Crystal record: AuCuIn2 (P-3m1)

This crystal was modelled from AuCuSn2 (P-3m1; itself made from SnCu by substitution) by replacing Sn by In.

Method
We optimised the atoms and lattice with plane-wave PBE in VASP, keeping the symmetry. For comparison we relaxed it with the machine-learned potential PET-OMat-S and PBEsol (GPAW).

Computing times, on virtual CPUs of a shared server
Method | k-points | One run
PBE (VASP) | 10×10×7 | not given
PBEsol (GPAW) | 10×10×7 | 82 s on 2 CPUs
MS2 (GPAW) | 10×10×7 | 1.8 min on 4 CPUs
PET-OMat-S | n/a | under 1 s on 1 CPU
One run is the wall time to compute the 4-atom cell from scratch, at fixed geometry with those k-points, plus any analysis of its bands, orbitals and charges, which differs between methods.

The density of states is a broadened average over interpolated bands, and can be 20% or more from the value at the Fermi level itself. The Fermi velocity is from interpolated bands, which at times puts it 10 to 20% too low.

Structure
The crystal is trigonal (P-3m1). Its primitive cell in POSCAR format:
AuCuIn2
1.0
4.3109 0 0
-2.1554 3.7333 0
0 0 5.2988
Cu In Au
1 2 1
Direct
0 0 0
0.3333 0.6667 0.2275
0.6667 0.3333 0.7725
0 0 0.5

Properties
Formation energy (eV/atom): PBE gives −0.116, PET-OMat-S gives −0.124, PBEsol gives −0.133
Volume per atom (Å³): PBE gives 21.32, PET-OMat-S gives 21.30, PBEsol gives 20.03
Bulk modulus (GPa): PET-OMat-S gives 68
Density of states at E_F (states/eV per atom): PBE gives 0.46, PBEsol gives 0.42
Highest phonon at Γ (cm⁻¹): PBE gives 190, PET-OMat-S gives 198
Mean Fermi velocity (10⁵ m/s): PBE gives 9.6, PBEsol gives 10.1

It has no band gap in PBE.

Stability
At 0 K, PBE finds no imaginary vibration at the zone centre.